Relaxed structures: SiS2

In SiS2, every S atom was replaced by O or Se. Each began in the structure of SiS2, and the atoms and the lattice relaxed within its symmetry.

SiSe2 (I-42d), held on the lattice of SiS2, relaxed in PBE (VASP):
{"group": "I-42d", "cell": {"a": 5.642, "c": 8.716}, "sites": [["Se", "8d", 0.2482, 0.75, 0.625], ["Si", "4a", 0, 0, 0]]}
